Crystal record: ZrAlSb2 (Amm2)

The starting structure is a calculated one from the Alexandria database (agm003169394).

r2SCAN: meta-GGA DFT (our DFT code), gave the structure
PBEsol: plane-wave DFT (our DFT code), relaxed for itself

Computing times, on virtual CPUs of a shared Intel Xeon server
Method | k-points | One run
r2SCAN (our DFT code) | 8×9×9 | 2.2 min on 1 CPU
PBEsol (our DFT code) | 8×9×9 | 82 s on 1 CPU
MS-PBEl (VASP) | 8×9×9 | not given
SCAN (VASP) | 8×9×9 | not given
HSE06 (our DFT code) | 7×7×7 | 3.2 min on 2 CPUs
One run is the wall time to compute the 4-atom cell from scratch, at fixed geometry with those k-points, plus any analysis of its bands, orbitals and charges, which differs between methods.

The plasma energy is the unscreened one, from the bands' slopes on the Fermi surface, which was sampled on a fine grid of its own, and not on the k-mesh. It is not the plasmon's energy, which is shifted by transitions between bands. Among metals that have been measured, Drude fits to optical data mostly come within 10% of such values for simple and noble metals. They are up to about 40% lower for transition metals and their compounds, and lower still for strongly correlated ones. The mean over directions is a root mean square. The resistivity is only the part that phonons cause in a perfect, ordered crystal, by the Boltzmann equation with harmonic phonons and no thermal expansion. In tests, half of 74 compounds measured 1.1 to 2 times r2SCAN's value, or 1.2 to 2.1 times PBEsol's, in part from their defects. A quarter measured more, carbides often several times as much, and a few about a third less than was computed. The mean over directions is the inverse of the mean conductivity, and is near a polycrystal's value.

The crystal is orthorhombic, Amm2 (No. 38), with a = 4.134 Å, b = 3.950 Å, c = 11.266 Å. Its sites are Al 2b (1/2, 0, 0.1848); Zr 2a (0, 0, 0.9993); Sb 2a (0, 0, 0.7080), 2b (1/2, 0, 0.4225).

Formation energy (eV/atom): r2SCAN gives −0.493, PBEsol gives −0.483
Volume per atom (Å³): r2SCAN gives 22.99, PBEsol gives 22.22
Resistivity from phonons at 300 K (mean over directions), in μΩ cm: r2SCAN gives 20.7, PBEsol gives 19.0
Drude plasma energy (mean over directions), in eV: r2SCAN gives 4.22, PBEsol gives 4.23

It has no band gap in r2SCAN, and the states at the Fermi level are mainly Sb p and Zr d. It has none in HSE06 either.

At 0 K, r2SCAN finds no imaginary vibration in a supercell of 192 atoms.